Relaxed structures from a DFT study of Cl on O's site in Pb2ZrTiO6 (R3m)

They can include metastable forms and reference structures, such as a clean host or a free molecule. Learned potentials proposed many of the starting structures, and made any amorphous part.

A periodic cell (ClO35Pb12Ti6Zr6, charge +1), relaxed in r2SCAN:
60
Lattice="5.7339 -6.621 -4.7477 -2.867 8.2762 -4.7477 5.7339 6.621 4.7477" pbc="T T T"
O 4.154 2.504 -7.609
Ti 2.906 1.708 -6.224
O 5.749 -1.636 -5.316
O 4.335 0.852 -5.31
O 4.322 5.696 -5.284
O 2.837 3.286 -5.227
O 7.102 5.8 -5.219
Cl 1.349 5.956 -5.134
Pb 0.103 3.241 -4.785
Pb 5.937 3.233 -4.815
Zr 8.656 4.959 -3.918
Zr 5.647 -0.04 -3.832
Zr 3.121 4.895 -3.724
O 4.035 -0.748 -2.891
O 1.474 8.93 -2.856
O 4.176 9.188 -2.891
O 7.126 -1.027 -2.842
O 5.942 1.685 -2.826
O 4.528 3.927 -2.815
O 7.22 4.038 -2.805
O 1.5 4.066 -2.799
O 3.079 6.686 -2.776
O 8.655 6.7 -2.848
O 7.164 8.984 -2.782
Pb 6.065 -3.387 -2.517
Pb 2.715 1.728 -2.518
Pb 8.447 1.695 -2.468
Pb 5.867 6.804 -2.515
Pb 2.876 11.409 -2.497
Pb -0.05 6.576 -2.399
Ti 2.532 -1.494 -1.796
Ti 8.634 -1.672 -1.462
Ti -0.023 3.306 -1.502
Ti 5.754 3.321 -1.451
Ti 2.84 8.213 -1.546
O 2.547 0.083 -0.653
O 4.153 12.501 -0.662
O 10.07 2.47 -0.551
O 4.391 7.616 -0.59
O 2.771 9.936 -0.58
O 8.475 -0.031 -0.507
O 4.377 2.42 -0.5
O 7.197 2.454 -0.536
O 1.44 2.611 -0.484
O 5.769 4.964 -0.544
O 1.5 7.408 -0.508
O 7.233 7.388 -0.537
Pb 8.458 5.139 -0.279
Pb 5.974 0.117 -0.12
Pb 2.668 4.857 -0.059
Zr 2.916 1.569 0.81
Zr 5.509 6.638 0.813
Zr 8.67 1.766 0.891
O 7.099 5.779 1.743
O 4.492 10.755 1.842
O 2.813 3.33 1.896
O 8.472 3.48 1.881
O 4.107 5.772 1.925
O 5.859 8.366 1.891
Pb 5.747 6.593 4.688

A periodic cell (ClO35Pb12Ti6Zr6, charge +1), relaxed in r2SCAN:
60
Lattice="5.7339 -6.621 -4.7477 -2.867 8.2762 -4.7477 5.7339 6.621 4.7477" pbc="T T T"
O 4.101 2.557 -7.64
Ti 2.77 1.687 -6.329
O 4.219 0.898 -5.459
O 7.422 5.716 -5.357
O 1.543 5.904 -5.381
O 2.727 3.314 -5.254
O 5.596 -1.673 -5.23
Pb 5.953 3.347 -4.956
O 4.642 5.64 -5.028
Pb 0.138 3.306 -4.84
Zr 5.465 0.16 -4.143
Zr 2.969 4.981 -3.957
Zr 8.72 4.98 -3.846
O 5.589 1.853 -2.962
O 4.034 -0.721 -2.945
O 1.239 4.214 -2.898
O 6.955 4.245 -2.897
O 2.745 6.72 -2.862
O 8.44 6.772 -2.923
O 1.379 9.009 -2.781
O 4.142 9.118 -2.783
O 7.185 9.171 -2.778
Pb 0.263 6.679 -2.65
Pb 5.467 -3.481 -2.641
Pb 8.912 1.696 -2.572
O 4.147 4.098 -2.597
Pb 5.853 6.479 -2.551
Cl 6.999 -0.824 -2.516
Pb 2.927 1.786 -2.457
Ti 5.747 3.251 -1.573
Ti 2.909 -1.589 -1.519
Ti 0.041 3.389 -1.496
Ti 2.904 8.258 -1.463
Ti 8.858 -1.794 -1.384
O 7.181 2.464 -0.608
O 1.498 2.579 -0.582
O 1.374 7.392 -0.569
O 2.862 -0.024 -0.493
O 4.355 2.381 -0.52
O 10.129 2.383 -0.505
O 5.659 4.907 -0.494
O 4.208 7.37 -0.489
O 7.15 7.428 -0.542
O 4.451 12.266 -0.506
O 8.826 -0.151 -0.359
O 2.766 9.829 -0.405
Pb 3.125 4.975 -0.253
Pb 8.586 4.84 -0.092
Pb 5.536 0.088 -0.009
Zr 8.527 1.55 0.796
Zr 2.817 1.739 0.914
Zr 5.782 6.598 0.869
O 8.683 3.39 1.808
O 4.196 5.824 1.945
O 5.717 8.37 1.877
O 2.967 3.44 1.955
O 7.127 5.597 1.983
O 4.263 10.607 2.039
Pb 5.953 3.341 2.237
Pb 5.711 6.709 4.611

A periodic cell (ClO77Pb26Ti13Zr13, charge +1), relaxed in r2SCAN:
130
Lattice="11.4679 -3.3105 4.7477 8.6009 1.6552 -9.4954 2.867 8.2762 9.4954" pbc="T T T"
O 9.931 2.542 -7.612
Ti 8.632 1.641 -6.217
O 7.189 0.835 -5.291
O 12.916 0.784 -5.331
O 10.077 0.882 -5.283
O 15.779 0.86 -5.321
O 8.626 3.316 -5.291
Pb 11.556 3.126 -4.822
Zr 11.472 -0.06 -3.863
Zr 17.215 0.071 -3.847
Zr 8.81 4.876 -3.725
O 12.993 -0.936 -2.861
O 18.696 -0.884 -2.852
O 15.684 -0.85 -2.88
O 11.607 1.693 -2.867
O 5.762 1.758 -2.866
O 17.124 1.831 -2.906
O 10.196 3.9 -2.811
O 7.196 4.035 -2.827
O 12.823 4.109 -2.821
Pb 14.221 1.577 -2.493
Pb 8.621 1.64 -2.418
Pb 11.455 6.774 -2.406
Ti 16.831 3.503 -1.783
Ti 14.347 -1.651 -1.501
Ti 5.78 3.329 -1.503
Ti 11.511 3.331 -1.449
O 15.598 2.61 -0.68
O 16.916 5.072 -0.699
O 14.328 0.004 -0.569
O 2.793 0.056 -0.605
O 10.066 2.392 -0.572
O 4.304 2.511 -0.591
O 8.55 -0.032 -0.539
O 12.866 2.439 -0.509
O 7.177 2.495 -0.539
O 11.421 4.965 -0.52
O 12.94 7.447 -0.527
O 10.101 7.572 -0.537
Cl 18.544 2.635 -0.432
Pb 17.257 -0.103 -0.02
Pb 5.776 -0.048 -0.046
Pb 11.497 0.118 -0.034
Pb 8.587 4.987 -0.015
Pb 14.31 4.989 -0.041
Zr 2.931 1.636 0.839
Zr 17.208 6.591 0.845
Zr 8.613 1.661 0.876
Zr 14.376 1.671 0.865
Zr 11.464 6.638 0.912
O 4.38 0.7 1.844
O 15.936 0.822 1.829
O 18.688 5.62 1.838
O 11.541 -1.531 1.906
O 7.086 0.822 1.911
O 10.131 0.772 1.877
O 12.846 0.827 1.897
O 2.823 3.402 1.864
O 8.671 3.415 1.874
O 14.397 3.432 1.88
O 7.2 5.666 1.877
O 12.93 5.716 1.937
O 9.884 5.845 1.874
O 15.633 5.836 1.868
O 11.538 8.408 1.907
O 20.28 3.352 1.967
Pb 8.583 -1.643 2.33
Pb 14.347 -1.614 2.302
Pb 11.473 3.305 2.315
Pb 17.169 3.317 2.345
Pb 5.796 3.352 2.269
Pb 14.387 8.199 2.298
Pb 8.604 8.345 2.293
Ti 5.744 0.009 3.235
Ti 8.595 4.997 3.249
Ti 11.476 0.005 3.251
Ti 14.316 4.945 3.256
Ti 20.069 4.966 3.255
O 5.623 1.657 4.149
O 7.185 4.085 4.139
O 4.325 4.214 4.11
O 10.041 -0.829 4.181
O 12.905 -0.761 4.21
O 11.411 1.679 4.18
O 17.206 1.666 4.175
O 12.931 4.096 4.207
O 18.685 4.107 4.206
O 10.074 4.218 4.155
O 15.808 4.183 4.173
O 8.539 6.632 4.191
O 14.281 6.611 4.187
O 19.999 6.64 4.164
Pb 8.591 1.69 4.556
Pb 14.314 1.654 4.707
Pb 11.482 6.553 4.711
Pb 17.274 6.625 4.707
Pb 5.739 6.716 4.693
Zr 11.412 3.283 5.646
Zr 17.189 3.321 5.64
Zr 5.575 3.412 5.552
Zr 8.616 8.272 5.63
O 7.126 2.441 6.412
O 15.629 2.476 6.599
O 9.779 2.581 6.564
O 5.795 5.086 6.643
O 11.538 5.061 6.609
O 17.291 5.055 6.646
O 4.34 7.346 6.629
O 10.092 7.35 6.649
O 7.037 7.479 6.607
O 12.926 2.401 6.656
O 12.802 7.417 6.652
Pb 11.747 -0.19 6.973
Pb 14.3 4.953 7.047
Pb 8.578 5.074 7.002
Ti 14.29 1.681 7.994
Ti 5.732 6.645 8.001
Ti 11.477 6.621 8
O 14.277 3.312 8.941
O 10.073 5.713 8.915
O 15.825 5.733 8.94
O 12.915 5.78 8.929
O 18.683 5.85 8.931
O 7.213 5.958 8.943
O 12.954 0.767 8.964
Pb 11.6 3.435 9.455
Zr 14.364 5.035 10.38
O 12.811 4.153 11.374
O 8.696 6.695 11.353
Pb 14.327 4.972 14.218

A periodic cell (ClO35Pb12Ti6Zr6, charge +1), relaxed in HSE06:
60
Lattice="5.7339 -6.621 -4.7477 -2.867 8.2762 -4.7477 5.7339 6.621 4.7477" pbc="T T T"
O 4.166 2.491 -7.62
Ti 2.91 1.71 -6.206
O 5.74 -1.641 -5.336
O 4.335 0.838 -5.33
O 4.333 5.707 -5.283
O 2.885 3.273 -5.237
O 7.1 5.8 -5.245
Cl 1.349 5.936 -5.166
Pb 5.936 3.228 -4.77
Pb 0.102 3.242 -4.736
Zr 8.653 4.963 -3.913
Zr 5.639 -0.043 -3.824
Zr 3.12 4.903 -3.712
O 7.123 -1.021 -2.857
O 4.032 -0.76 -2.916
O 8.646 6.697 -2.869
O 1.479 8.938 -2.872
O 4.192 9.168 -2.903
O 5.913 1.682 -2.84
O 4.528 3.947 -2.806
O 7.217 4.037 -2.833
O 1.503 4.06 -2.822
O 3.062 6.685 -2.783
O 7.176 9.006 -2.798
Pb 6.092 -3.39 -2.493
Pb 2.709 1.737 -2.496
Pb 5.889 6.819 -2.486
Pb 2.873 11.404 -2.48
Pb 8.428 1.7 -2.447
Pb -0.035 6.584 -2.389
Ti 2.511 -1.482 -1.795
Ti -0.024 3.307 -1.487
Ti 2.837 8.207 -1.53
Ti 8.64 -1.664 -1.445
Ti 5.743 3.326 -1.433
O 2.57 0.077 -0.666
O 4.15 12.505 -0.68
O 7.199 2.46 -0.556
O 10.066 2.49 -0.557
O 7.236 7.399 -0.559
O 4.37 7.588 -0.59
O 2.794 9.93 -0.598
O 8.491 -0.034 -0.523
O 4.371 2.43 -0.511
O 1.427 2.595 -0.511
O 5.767 4.953 -0.544
O 1.498 7.417 -0.531
Pb 8.459 5.127 -0.237
Pb 5.976 0.116 -0.078
Pb 2.668 4.857 -0.005
Zr 2.917 1.567 0.817
Zr 5.509 6.639 0.82
Zr 8.664 1.773 0.9
O 7.103 5.789 1.74
O 4.483 10.752 1.832
O 2.805 3.323 1.883
O 8.458 3.482 1.864
O 4.114 5.766 1.91
O 5.833 8.362 1.88
Pb 5.748 6.601 4.733

A periodic cell (ClO35Pb12Ti6Zr6, net moment 1 μB), relaxed in HSE06:
60
Lattice="5.7339 -6.621 -4.7477 -2.867 8.2762 -4.7477 5.7339 6.621 4.7477" pbc="T T T"
O 4.163 2.522 -7.606
Ti 2.903 1.718 -6.208
O 5.736 -1.617 -5.352
O 4.343 0.866 -5.333
O 4.312 5.717 -5.282
O 2.881 3.285 -5.237
O 7.065 5.785 -5.209
Cl 1.345 5.936 -5.132
Pb 5.939 3.245 -4.779
Pb 0.096 3.222 -4.739
Zr 8.66 4.967 -3.902
Zr 5.646 -0.037 -3.838
Zr 3.108 4.888 -3.707
O 7.13 -1.006 -2.872
O 4.065 -0.773 -2.923
O 8.647 6.715 -2.874
O 1.48 8.933 -2.856
O 4.182 9.154 -2.914
O 5.906 1.685 -2.848
O 4.54 3.946 -2.824
O 7.21 4.021 -2.842
O 1.496 4.064 -2.809
O 3.071 6.665 -2.767
O 7.18 9.019 -2.795
Pb 6.081 -3.395 -2.492
Pb 2.662 1.628 -2.488
Pb 8.424 1.695 -2.469
Pb 5.908 6.801 -2.474
Pb 2.965 11.397 -2.49
Pb -0.035 6.603 -2.389
Ti 2.563 -1.535 -1.762
Ti -0.017 3.321 -1.494
Ti 2.856 8.203 -1.533
Ti 8.648 -1.684 -1.446
Ti 5.734 3.317 -1.446
O 4.105 12.492 -0.659
O 2.536 0.17 -0.607
O 7.182 2.43 -0.587
O 10.053 2.5 -0.575
O 5.757 4.955 -0.567
O 7.216 7.446 -0.578
O 4.384 7.6 -0.586
O 2.815 9.924 -0.596
O 8.468 -0.031 -0.535
O 4.372 2.451 -0.495
O 1.408 2.654 -0.475
O 1.502 7.419 -0.535
Pb 8.458 5.071 -0.153
Pb 5.97 0.102 -0.09
Pb 0.095 -0.031 -0.031
Pb 2.663 4.861 -0.004
Zr 2.936 1.583 0.831
Zr 5.53 6.612 0.837
Zr 8.684 1.722 0.86
O 7.149 5.875 1.675
O 8.387 3.442 1.768
O 4.484 10.754 1.825
O 2.788 3.354 1.91
O 4.134 5.752 1.934
O 5.829 8.377 1.888

A periodic cell (ClO35Pb12Ti6Zr6, charge +1), relaxed in DD-RSH-CAM:
60
Lattice="5.7339 -6.621 -4.7477 -2.867 8.2762 -4.7477 5.7339 6.621 4.7477" pbc="T T T"
O 4.18 2.477 -7.624
Ti 2.916 1.712 -6.211
O 5.753 -1.645 -5.342
O 4.328 0.815 -5.346
O 4.335 5.716 -5.285
O 7.103 5.789 -5.264
O 2.92 3.268 -5.246
Cl 1.349 5.923 -5.184
Pb 0.102 3.245 -4.706
Pb 5.945 3.221 -4.739
Pb -2.853 8.259 -4.736
Zr 8.655 4.964 -3.907
Zr 5.63 -0.047 -3.819
Zr 3.125 4.91 -3.705
O 7.125 -1.013 -2.866
O 4.026 -0.772 -2.928
O 5.895 1.683 -2.851
O 8.63 6.699 -2.884
O 1.499 8.962 -2.876
O 4.215 9.151 -2.908
O 1.506 4.044 -2.845
O 4.534 3.967 -2.794
O 7.218 4.024 -2.845
O 3.043 6.688 -2.792
O 7.191 9.022 -2.809
Pb 6.109 -3.409 -2.474
Pb 2.7 1.745 -2.471
Pb 5.894 6.842 -2.464
Pb 2.867 11.406 -2.456
Pb 8.421 1.695 -2.429
Pb -0.018 6.583 -2.373
Ti 2.506 -1.476 -1.79
Ti -0.033 3.308 -1.485
Ti 2.842 8.205 -1.531
Ti 8.644 -1.66 -1.441
Ti 5.733 3.327 -1.428
O 2.583 0.078 -0.668
O 4.143 12.511 -0.689
O 7.191 2.442 -0.566
O 10.053 2.505 -0.565
O 1.487 7.433 -0.554
O 7.234 7.416 -0.576
O 4.359 7.563 -0.59
O 2.812 9.927 -0.608
O 8.497 -0.037 -0.535
O 4.362 2.44 -0.518
O 1.419 2.582 -0.533
O 5.79 4.945 -0.54
Pb 8.448 5.138 -0.217
Pb 5.985 0.101 -0.05
Pb 2.659 4.862 0.011
Zr 2.925 1.56 0.819
Zr 5.499 6.632 0.828
Zr 8.67 1.784 0.909
O 7.109 5.817 1.748
O 8.431 3.496 1.849
O 4.486 10.758 1.83
O 2.78 3.325 1.869
O 4.111 5.747 1.905
O 5.808 8.366 1.872

A periodic cell (ClO35Pb12Ti6Zr6, net moment 1 μB), relaxed in DD-RSH-CAM:
60
Lattice="5.7339 -6.621 -4.7477 -2.867 8.2762 -4.7477 5.7339 6.621 4.7477" pbc="T T T"
O 4.176 2.512 -7.613
Ti 2.91 1.72 -6.215
O 5.752 -1.617 -5.356
O 4.33 0.844 -5.35
O 4.316 5.728 -5.28
O 2.923 3.28 -5.249
O 7.067 5.772 -5.231
Cl 1.355 5.915 -5.134
Pb -2.763 8.249 -4.756
Pb 0.097 3.228 -4.709
Pb 5.952 3.237 -4.746
Zr 8.658 4.97 -3.897
Zr 5.633 -0.036 -3.838
Zr 3.117 4.886 -3.69
O 7.132 -0.985 -2.884
O 4.06 -0.78 -2.932
O 5.885 1.689 -2.863
O 7.216 3.999 -2.852
O 8.635 6.718 -2.892
O 1.51 8.964 -2.86
O 4.212 9.134 -2.919
O 1.493 4.044 -2.83
O 4.557 3.969 -2.805
O 3.048 6.675 -2.773
O 7.205 9.038 -2.813
Pb 6.103 -3.409 -2.468
Pb 2.633 1.638 -2.468
Pb 8.409 1.692 -2.45
Pb 5.911 6.82 -2.451
Pb 2.963 11.387 -2.465
Pb -0.022 6.601 -2.373
Ti 2.554 -1.523 -1.76
Ti -0.03 3.326 -1.488
Ti 2.863 8.204 -1.529
Ti 8.651 -1.686 -1.443
Ti 5.721 3.311 -1.437
O 4.089 12.486 -0.664
O 2.548 0.187 -0.601
O 7.171 2.405 -0.598
O 10.041 2.517 -0.583
O 5.79 4.944 -0.56
O 1.494 7.437 -0.558
O 7.213 7.47 -0.602
O 4.371 7.567 -0.592
O 2.834 9.921 -0.603
O 8.48 -0.041 -0.541
O 4.364 2.468 -0.496
O 1.397 2.637 -0.502
Pb 5.988 0.073 -0.061
Pb 8.433 5.07 -0.139
Pb 2.649 4.858 0.011
Zr 2.952 1.58 0.837
Zr 5.513 6.61 0.846
Zr 8.691 1.728 0.857
O 8.359 3.449 1.747
O 7.147 5.91 1.669
O 4.484 10.763 1.828
O 2.757 3.361 1.895
O 4.127 5.73 1.93
O 5.806 8.385 1.882
